Relaxed structures: Ti2SO

Films of Ti2SO with (010) faces were cut to different thicknesses. Each has the bulk's composition, and bare surfaces. Indices refer to the conventional cell of the ordered crystal (Imm2). On the hexagonal axes of the simpler crystal in which O and S aren't told apart, (010) is of the type {0001}. The in-plane lattice was held at the bulk's, and all atoms relaxed.

The (010) surface of Ti2SO (Imm2), 12.2 Å film, relaxed in PBEsol (Quantum ESPRESSO):
16
Lattice="5.3271 0 0 0 2.9841 0 0 0 24.9549" pbc="T T F"
Ti 5.141 1.492 7.161
S 2.852 1.492 7.512
O 0.362 0 8.329
Ti 3.847 0 9.25
Ti 1.271 1.492 9.472
O 3.013 1.492 10.428
S 0.178 0 11.186
Ti 2.868 0 11.87
Ti 0.204 1.492 13.085
S 2.842 1.492 13.769
O 0.349 0 14.527
Ti 3.934 0 15.483
Ti 1.184 1.492 15.705
O 3.026 1.492 16.626
S 0.189 0 17.443
Ti 2.478 0 17.794
